Computed properties of Li6Nb2O7 (P-1)

The starting structure is a calculated one from the Open Quantum Materials Database.

Method
Our DFT code relaxed the cell in r2SCAN, with our DFT code's soft PAW datasets, plane waves to 500 eV, Gaussian smearing of 0.02 eV. A copy was also relaxed with PBEsol (our DFT code) and the machine-learned potential MACE-MPA-0+D3(BJ).

Computing times, on virtual CPUs of a shared AMD EPYC server
Method | k-points | One run
r2SCAN (our DFT code) | 5×5×4 | 51 s on 1 CPU
r2SCAN (VASP) | 5×5×4 | not given
PBEsol (our DFT code) | 5×5×4 | 37 s on 1 CPU
mBJ (VASP) | 5×5×4 | not given
HSE06 (VASP) | 3×3×2 | not given
MACE-MPA-0+D3(BJ) | n/a | under 1 s on 1 CPU
PBEsol+DMFT (w2dynamics) | 8×6×6 | not given
One run is the wall time to compute the 15-atom cell from scratch, at fixed geometry with those k-points, plus any analysis of its bands, orbitals and charges, which differs between methods. Semilocal runs correct the energies, forces and stresses of HSE06 (VASP) for a coarse k-mesh, and a single run's time leaves them out. DMFT's k-points and times are for primitive cells, which can have fewer atoms, and one run covers its bands and all the iterations of its loop.

Properties
Method | Formation energy (eV/atom) | Bulk modulus (GPa) | Shear modulus (GPa)
r2SCAN | −2.437 | n/a | n/a
PBEsol | −2.304 | 101 | 65
MACE-MPA-0+D3(BJ) | −2.403 | 113 | 62

Stability
At 0 K, PBEsol finds no imaginary vibration at the zone centre.

Structure
Triclinic, P-1 (No. 2), with a = 5.157 Å, b = 5.253 Å, c = 5.935 Å, α = 85.4°, β = 70.2°, γ = 76.7°
Li 2i (0.250, 0.579, 0.452), 2i (0.256, 0.116, 0.155), 2i (0.313, 0.135, 0.688)
O 1a (0, 0, 0), 2i (0.001, 0.484, 0.230), 2i (0.470, 0.756, 0.146), 2i (0.513, 0.248, 0.361)
Nb 2i (0.726, 0.371, 0.061)

Li has 5 O at 1.92 to 2.32 Å; Nb has 6 O at 1.91 to 2.19 Å.